Relaxed structures: MnFeNi4Pt2

In MnFeNi4Pt2, every Pt atom was replaced by Co or Pd. Each began in the structure of MnFeNi4Pt2, and the atoms and the lattice relaxed within its symmetry.

MnFeCo2Ni4 (P-4m2), held on the lattice of MnFeNi4Pt2, spin-polarized, relaxed in PBE (GPAW):
{"group": "P-4m2", "cell": {"a": 3.699, "c": 7.398}, "sites": [["Co", "2g", 0, 0.5, 0.258], ["Fe", "1d", 0, 0, 0.5], ["Mn", "1a", 0, 0, 0], ["Ni", "1b", 0.5, 0.5, 0], ["Ni", "1c", 0.5, 0.5, 0.5], ["Ni", "2g", 0, 0.5, 0.7454]]}
